Computed properties of Lu2TiNbGe2 (P-4m2)

Lu2TiNbGe2 was derived from Y2TiNbGe2 (P-4m2) by replacing Y by Lu.

r2SCAN: meta-GGA DFT (our DFT code), gave the structure
HSE06: hybrid DFT (our DFT code), relaxed for itself
PBEsol: plane-wave DFT (VASP), relaxed for itself
PET-OMat-S: machine-learned potential, relaxed for itself

Computing times, on virtual CPUs of a shared AMD EPYC server
Method | k-points | One run
r2SCAN (our DFT code) | 10×10×5 | 92 s on 1 CPU
r2SCAN (VASP) | 10×10×5 | not given
PBEsol (VASP) | 10×10×5 | not given
r2SCAN+D3(BJ) (our DFT code) | 10×10×5 | 44 s on 1 CPU
HSE06 (our DFT code) | 8×8×4 | 84 s on 4 CPUs
HISS (our DFT code) | 8×8×4 | 1.7 min on 4 CPUs
PET-OMat-S | n/a | under 1 s on 1 CPU
One run is the wall time to compute the 6-atom cell from scratch, at fixed geometry with those k-points, plus any analysis of its bands, orbitals and charges, which differs between methods.

HSE06 tends to make a metal's bands too wide and its moments too large, so a GGA is often nearer to measurement. The density of states is a broadened average over interpolated bands, and can be 20% or more from the value at the Fermi level itself.

data_Lu2TiNbGe2
_symmetry_space_group_name_H-M 'P-4m2'
_symmetry_Int_Tables_number 115
_cell_length_a 3.99
_cell_length_b 3.99
_cell_length_c 7.526
_cell_angle_alpha 90
_cell_angle_beta 90
_cell_angle_gamma 90
loop_
_atom_site_label
_atom_site_fract_x
_atom_site_fract_y
_atom_site_fract_z
Ti1 0 0 0
Ge1 0.5 0 0.2561
Lu1 0 0.5 0.3446
Nb1 0.5 0.5 0

Property | r2SCAN | HSE06 | PBEsol | PET-OMat-S
Formation energy (eV/atom) | −0.758 | −0.766 | −0.708 | −0.684
Volume per atom (Å³) | 19.97 | 20.15 | 19.43 | 20.24
Bulk modulus (GPa) | n/a | 107 | n/a | 95
Density of states at E_F (states/eV per atom) | 0.67 | 0.48 | 0.82 | n/a
Shear modulus (GPa) | n/a | 67 | n/a | 49
Debye temperature from elasticity (K) | n/a | 336 | n/a | 289
Highest phonon at Γ (cm⁻¹) | n/a | 289 | n/a | 275

It has no band gap in r2SCAN, and the states at the Fermi level are mainly Lu d and Ti d. It has none in HSE06 or HISS either.

At 0 K, HSE06 finds no imaginary vibration at the zone centre.